Relaxed structures: Mo2Ru5

In Mo2Ru5, every Mo atom was replaced by Ti, Nb, Ta or W. Each began in the structure of Mo2Ru5, and the atoms and the lattice relaxed within its symmetry.

Mo2Ru5 (R-3m), relaxed in PBEsol:
{"group": "R-3m", "cell": {"a": 2.698, "c": 46.467}, "sites": [["Mo", "6c", 0, 0, 0.0714], ["Ru", "3b", 0, 0, 0.5], ["Ru", "6c", 0, 0, 0.2131], ["Ru", "6c", 0, 0, 0.3572]]}

Mo2Ru5 (R-3m), relaxed in HSE06:
{"group": "R-3m", "cell": {"a": 2.695, "c": 46.387}, "sites": [["Mo", "6c", 0, 0, 0.0711], ["Ru", "3b", 0, 0, 0.5], ["Ru", "6c", 0, 0, 0.2129], ["Ru", "6c", 0, 0, 0.3579]]}

Ti2Ru5 (R-3m), unstable to distortion according to a learned potential, relaxed in PBEsol (doubtful: it relaxed to a cell whose proportions differ from the given one's by over 8%):
{"group": "R-3m", "cell": {"a": 2.721, "c": 45.856}, "sites": [["Ru", "3b", 0, 0, 0.5], ["Ru", "6c", 0, 0, 0.2135], ["Ru", "6c", 0, 0, 0.3569], ["Ti", "6c", 0, 0, 0.0717]]}

Ti2Ru5 (R-3m), unstable to distortion according to a learned potential, relaxed in HSE06:
{"group": "R-3m", "cell": {"a": 2.812, "c": 43.569}, "sites": [["Ru", "3b", 0, 0, 0.5], ["Ru", "6c", 0, 0, 0.2152], ["Ru", "6c", 0, 0, 0.3605], ["Ti", "6c", 0, 0, 0.0703]]}

Nb2Ru5 (R-3m), relaxed in PBEsol:
{"group": "R-3m", "cell": {"a": 2.725, "c": 47.502}, "sites": [["Nb", "6c", 0, 0, 0.0721], ["Ru", "3b", 0, 0, 0.5], ["Ru", "6c", 0, 0, 0.2116], ["Ru", "6c", 0, 0, 0.3554]]}

Nb2Ru5 (R-3m), relaxed in HSE06:
{"group": "R-3m", "cell": {"a": 2.722, "c": 47.544}, "sites": [["Nb", "6c", 0, 0, 0.0722], ["Ru", "3b", 0, 0, 0.5], ["Ru", "6c", 0, 0, 0.2113], ["Ru", "6c", 0, 0, 0.355]]}

Ta2Ru5 (R-3m), unstable to distortion according to a learned potential, relaxed in PBEsol:
{"group": "R-3m", "cell": {"a": 2.743, "c": 47.117}, "sites": [["Ru", "3b", 0, 0, 0.5], ["Ru", "6c", 0, 0, 0.2119], ["Ru", "6c", 0, 0, 0.3557], ["Ta", "6c", 0, 0, 0.072]]}

Ta2Ru5 (R-3m), unstable to distortion according to a learned potential, relaxed in HSE06:
{"group": "R-3m", "cell": {"a": 2.75, "c": 46.904}, "sites": [["Ru", "3b", 0, 0, 0.5], ["Ru", "6c", 0, 0, 0.2119], ["Ru", "6c", 0, 0, 0.3557], ["Ta", "6c", 0, 0, 0.072]]}

W2Ru5 (R-3m), relaxed in PBEsol:
{"group": "R-3m", "cell": {"a": 2.713, "c": 46.445}, "sites": [["Ru", "3b", 0, 0, 0.5], ["Ru", "6c", 0, 0, 0.2131], ["Ru", "6c", 0, 0, 0.3571], ["W", "6c", 0, 0, 0.0716]]}

W2Ru5 (R-3m), relaxed in HSE06:
{"group": "R-3m", "cell": {"a": 2.713, "c": 46.324}, "sites": [["Ru", "3b", 0, 0, 0.5], ["Ru", "6c", 0, 0, 0.2129], ["Ru", "6c", 0, 0, 0.3576], ["W", "6c", 0, 0, 0.0714]]}

Nb2Ru5 (R-3m), held on the lattice of Mo2Ru5, relaxed in r2SCAN:
{"group": "R-3m", "cell": {"a": 2.712, "c": 46.677}, "sites": [["Nb", "6c", 0, 0, 0.0721], ["Ru", "3b", 0, 0, 0.5], ["Ru", "6c", 0, 0, 0.2118], ["Ru", "6c", 0, 0, 0.3557]]}

Nb2Ru5 (R-3m), held on the lattice of Mo2Ru5, relaxed in PBEsol:
{"group": "R-3m", "cell": {"a": 2.698, "c": 46.467}, "sites": [["Nb", "6c", 0, 0, 0.072], ["Ru", "3b", 0, 0, 0.5], ["Ru", "6c", 0, 0, 0.2119], ["Ru", "6c", 0, 0, 0.3557]]}

Nb2Ru5 (R-3m), held on the lattice of Mo2Ru5, relaxed in HSE06:
{"group": "R-3m", "cell": {"a": 2.695, "c": 46.385}, "sites": [["Nb", "6c", 0, 0, 0.0721], ["Ru", "3b", 0, 0, 0.5], ["Ru", "6c", 0, 0, 0.2117], ["Ru", "6c", 0, 0, 0.3555]]}
